Ba2Rh4Ga2AsP (Amm2)

This crystal was built from BaRh2GaAs (I4mm) by replacing 50% of the As by P in an ordered pattern.

Method
We optimised the atoms and lattice with plane-wave r2SCAN in our DFT code, keeping the symmetry. For comparison we relaxed it with the hybrid HSE06 (our DFT code) and PBEsol (our DFT code).

Computing times, on virtual CPUs of a shared AMD EPYC server
Method | k-points | One run
r2SCAN (our DFT code) | 6×6×6 | 2.4 min on 1 CPU
PBEsol (our DFT code) | 6×6×6 | 85 s on 1 CPU
r2SCAN-L (VASP) | 6×6×6 | not given
r2SCAN+D3(BJ)-ATM+SOC (our DFT code) | 6×6×6 | 97 s on 4 CPUs
HSE06 (our DFT code) | 6×6×6 | 75 s on 8 CPUs
HISS+SOC (our DFT code) | 6×6×6 | 8.5 min on 16 CPUs
PBEsol+DMFT (w2dynamics) | 6×6×6 | not given
One run is the wall time to compute the 10-atom cell from scratch, at fixed geometry with those k-points, plus any analysis of its bands, orbitals and charges, which differs between methods. DMFT's k-points and times are for primitive cells, which can have fewer atoms, and one run covers its bands and all the iterations of its loop.

The formation energy's elemental references include orthorhombic P. HSE06 tends to make a metal's bands too wide and its moments too large, so a GGA is often nearer to measurement. The density of states is a broadened average over interpolated bands, and can be 20% or more from the value at the Fermi level itself.

Structure
The crystal is orthorhombic (Amm2). Its primitive cell in JSON:
{"lattice_angstrom": [[0.0, 4.1492, -4.1492], [0.0, 4.1494, 4.1494], [6.1145, -2.0746, 2.0746]], "species": ["Ga", "Ga", "P", "As", "Rh", "Rh", "Rh", "Rh", "Ba", "Ba"], "fractional": [[0.6538, 0.0, 0.3077], [0.1527, 0.5, 0.3055], [0.8483, 0.5, 0.6967], [0.3594, 0.0, 0.7188], [0.515, 0.2538, 0.5229], [0.0079, 0.7462, 0.5229], [0.0079, 0.2538, 0.5229], [0.515, 0.7462, 0.5229], [0.9975, 0.0, 0.995], [0.4972, 0.5, 0.9944]]}

Properties
Property | r2SCAN | HSE06 | PBEsol
Formation energy (eV/atom) | −0.927 | −1.003 | −0.837
Volume per atom (Å³) | 21.05 | 20.84 | 20.14
Bulk modulus (GPa) | n/a | 70 | 72
Density of states within 0.4 eV of E_F (states/eV per atom) | 0.29 | 0.22 | 0.34
Shear modulus (GPa) | n/a | 47 | 45

It has no band gap in r2SCAN. It has none in HSE06 or HISS+SOC either. Dynamical mean-field theory (PBEsol+DMFT in w2dynamics; U = 4.5 eV and J = 0.67 eV on Rh d; a static U of 2 eV on As p and 2 eV on P p) describes the paramagnet at 600 K. Such results depend on U and J, and some true Mott insulators stay metals. The paramagnet is a Fermi liquid. It has a mass enhancement of 1.1 and no large unscreened d moment.

Stability
At 0 K, r2SCAN finds no imaginary vibration at the zone centre.